Relaxed structures: Sr4CaO5

In Sr4CaO5, every Sr atom was replaced by Ba or Pb. Each began in the structure of Sr4CaO5, and the atoms and the lattice relaxed within its symmetry.

Sr4CaO5 (I4/m), relaxed in r2SCAN (VASP):
{"group": "I4/m", "cell": {"a": 8.061, "c": 5.111}, "sites": [["Ca", "2a", 0, 0, 0], ["O", "2b", 0, 0, 0.5], ["O", "8h", 0.0953, 0.7099, 0], ["Sr", "8h", 0.1004, 0.7021, 0.5]]}

Sr4CaO5 (I4/m), relaxed in PBEsol+D3 (SIESTA):
{"group": "I4/m", "cell": {"a": 7.942, "c": 5.037}, "sites": [["Ca", "2a", 0, 0, 0], ["O", "2b", 0, 0, 0.5], ["O", "8h", 0.0955, 0.7098, 0], ["Sr", "8h", 0.0998, 0.7019, 0.5]]}

Ba4CaO5 (I4/m), unstable to distortion according to a learned potential, relaxed in r2SCAN (VASP):
{"group": "I4/m", "cell": {"a": 8.537, "c": 5.424}, "sites": [["Ba", "8h", 0.103, 0.7042, 0.5], ["Ca", "2a", 0, 0, 0], ["O", "2b", 0, 0, 0.5], ["O", "8h", 0.0915, 0.7259, 0]]}

Ba4CaO5 (I4/m), unstable to distortion according to a learned potential, relaxed in PBEsol (VASP):
{"group": "I4/m", "cell": {"a": 8.458, "c": 5.376}, "sites": [["Ba", "8h", 0.1031, 0.704, 0.5], ["Ca", "2a", 0, 0, 0], ["O", "2b", 0, 0, 0.5], ["O", "8h", 0.092, 0.726, 0]]}

Ba4CaO5 (I4/m), unstable to distortion according to a learned potential, relaxed in PBEsol+D3 (SIESTA):
{"group": "I4/m", "cell": {"a": 8.422, "c": 5.356}, "sites": [["Ba", "8h", 0.1014, 0.7036, 0.5], ["Ca", "2a", 0, 0, 0], ["O", "2b", 0, 0, 0.5], ["O", "8h", 0.0923, 0.7254, 0]]}

Pb4CaO5 (I4/m), unstable to distortion according to a learned potential, relaxed in PBEsol (VASP):
{"group": "I4/m", "cell": {"a": 8.957, "c": 4.479}, "sites": [["Ca", "2a", 0, 0, 0], ["O", "2b", 0, 0, 0.5], ["O", "8h", 0.159, 0.7951, 0], ["Pb", "8h", 0.0957, 0.7211, 0.5]]}

Ba4CaO5 (I4/m), held on the lattice of Sr4CaO5, relaxed in r2SCAN (VASP):
{"group": "I4/m", "cell": {"a": 8.061, "c": 5.111}, "sites": [["Ba", "8h", 0.0904, 0.6976, 0.5], ["Ca", "2a", 0, 0, 0], ["O", "2b", 0, 0, 0.5], ["O", "8h", 0.1027, 0.7346, 0]]}

Ba4CaO5 (I4/m), held on the lattice of Sr4CaO5, relaxed in PBEsol (VASP):
{"group": "I4/m", "cell": {"a": 8.006, "c": 5.077}, "sites": [["Ba", "8h", 0.0891, 0.6965, 0.5], ["Ca", "2a", 0, 0, 0], ["O", "2b", 0, 0, 0.5], ["O", "8h", 0.1058, 0.7362, 0]]}

Ba4CaO5 (I4/m), held on the lattice of Sr4CaO5, relaxed in PBEsol+D3 (SIESTA):
{"group": "I4/m", "cell": {"a": 7.942, "c": 5.037}, "sites": [["Ba", "8h", 0.0878, 0.6955, 0.5], ["Ca", "2a", 0, 0, 0], ["O", "2b", 0, 0, 0.5], ["O", "8h", 0.1054, 0.7372, 0]]}
